Relaxed structures: ScAu2AgGa2

Films of ScAu2AgGa2 with (11-20) faces were cut to different thicknesses. Each has the bulk's composition, and bare surfaces. The in-plane lattice was held at the bulk's, and all atoms relaxed.

ScAu2AgGa2 (P-3m1), relaxed in PBEsol:
{"group": "P-3m1", "cell": {"a": 4.444, "c": 6.021}, "sites": [["Ag", "1b", 0, 0, 0.5], ["Au", "2d", "1/3", "2/3", 0.2442], ["Ga", "2d", "1/3", "2/3", 0.7376], ["Sc", "1a", 0, 0, 0]]}

The (11-20) surface of ScAu2AgGa2 (P-3m1), 4.4 Å film, relaxed in r2SCAN:
12
Lattice="6.1653 0 0 0 7.7183 0 0 0 15.218" pbc="T T F"
Ga 1.883 1.334 6.327
Ag 3.083 3.859 6.251
Ga 4.282 6.384 6.327
Au 4.53 1.375 6.473
Au 1.636 6.343 6.473
Sc 0 3.859 7.001
Sc 0 0 8.217
Au 1.636 2.484 8.745
Au 4.53 5.234 8.745
Ga 4.282 2.525 8.891
Ga 1.883 5.194 8.891
Ag 3.083 0 8.967

The (11-20) surface of ScAu2AgGa2 (P-3m1), 4.4 Å film, relaxed in PBEsol:
12
Lattice="6.0206 0 0 0 7.698 0 0 0 15.218" pbc="T T F"
Ga 1.812 1.329 6.334
Ga 4.209 6.369 6.334
Ag 3.01 3.849 6.362
Au 4.462 1.371 6.46
Au 1.558 6.327 6.46
Sc 0 3.849 6.955
Sc 0 0 8.263
Au 1.558 2.478 8.758
Au 4.462 5.22 8.758
Ag 3.01 0 8.856
Ga 4.209 2.52 8.884
Ga 1.812 5.178 8.884

The (11-20) surface of ScAu2AgGa2 (P-3m1), 6.7 Å film, relaxed in r2SCAN:
18
Lattice="6.1653 0 0 0 7.7183 0 0 0 17.436" pbc="T T F"
Ga 1.871 1.31 6.3
Ag 3.083 3.859 6.299
Ga 4.295 6.408 6.3
Au 4.64 1.295 6.516
Au 1.525 6.424 6.516
Sc 0 3.859 6.794
Sc 0 0 8.718
Ag 3.083 0 8.718
Au 1.583 2.475 8.718
Ga 4.314 2.604 8.718
Ga 1.852 5.114 8.718
Au 4.583 5.243 8.718
Sc 0 3.859 10.642
Au 4.64 1.295 10.92
Au 1.525 6.424 10.92
Ga 1.871 1.31 11.136
Ag 3.083 3.859 11.137
Ga 4.295 6.408 11.136

The (11-20) surface of ScAu2AgGa2 (P-3m1), 6.7 Å film, relaxed in PBEsol:
18
Lattice="6.0206 0 0 0 7.698 0 0 0 17.436" pbc="T T F"
Ga 1.795 1.302 6.33
Ga 4.225 6.396 6.33
Ag 3.01 3.849 6.402
Au 4.545 1.3 6.505
Au 1.475 6.398 6.505
Sc 0 3.849 6.718
Sc 0 0 8.718
Ag 3.01 0 8.718
Au 1.504 2.484 8.718
Ga 4.255 2.589 8.718
Ga 1.765 5.109 8.718
Au 4.516 5.214 8.718
Sc 0 3.849 10.718
Au 4.545 1.3 10.931
Au 1.475 6.398 10.931
Ag 3.01 3.849 11.034
Ga 1.795 1.302 11.106
Ga 4.225 6.396 11.106

The (11-20) surface of ScAu2AgGa2 (P-3m1), 8.9 Å film, relaxed in r2SCAN:
24
Lattice="6.1653 0 0 0 7.7183 0 0 0 19.654" pbc="T T F"
Ga 1.849 1.35 6.348
Ga 4.317 6.368 6.348
Au 4.493 1.288 6.517
Au 1.673 6.43 6.517
Sc 0 3.859 6.574
Ag 3.083 3.859 6.561
Sc 0 0 8.468
Au 1.382 2.524 8.718
Ga 4.619 2.616 8.737
Ga 1.547 5.103 8.737
Au 4.783 5.195 8.718
Ag 3.083 0 8.857
Ag 3.083 3.859 10.797
Ga 1.547 1.243 10.917
Au 4.783 1.335 10.936
Au 1.382 6.383 10.936
Ga 4.619 6.475 10.917
Sc 0 3.859 11.186
Sc 0 0 13.079
Ag 3.083 0 13.093
Au 1.673 2.571 13.137
Au 4.493 5.147 13.137
Ga 4.317 2.509 13.306
Ga 1.849 5.21 13.306

The (11-20) surface of ScAu2AgGa2 (P-3m1), 8.9 Å film, relaxed in PBEsol:
24
Lattice="6.0206 0 0 0 7.698 0 0 0 19.654" pbc="T T F"
Ga 1.779 1.349 6.348
Ga 4.242 6.349 6.348
Au 4.437 1.287 6.504
Au 1.583 6.411 6.504
Sc 0 3.849 6.585
Ag 3.01 3.849 6.583
Sc 0 0 8.523
Au 1.386 2.524 8.729
Ga 4.443 2.602 8.728
Ga 1.578 5.096 8.728
Au 4.635 5.174 8.729
Ag 3.01 0 8.791
Ga 1.578 1.247 10.925
Au 4.635 1.325 10.925
Ag 3.01 3.849 10.862
Au 1.386 6.373 10.925
Ga 4.443 6.451 10.925
Sc 0 3.849 11.131
Sc 0 0 13.069
Ag 3.01 0 13.071
Au 1.583 2.562 13.15
Au 4.437 5.136 13.15
Ga 4.242 2.5 13.306
Ga 1.779 5.198 13.306
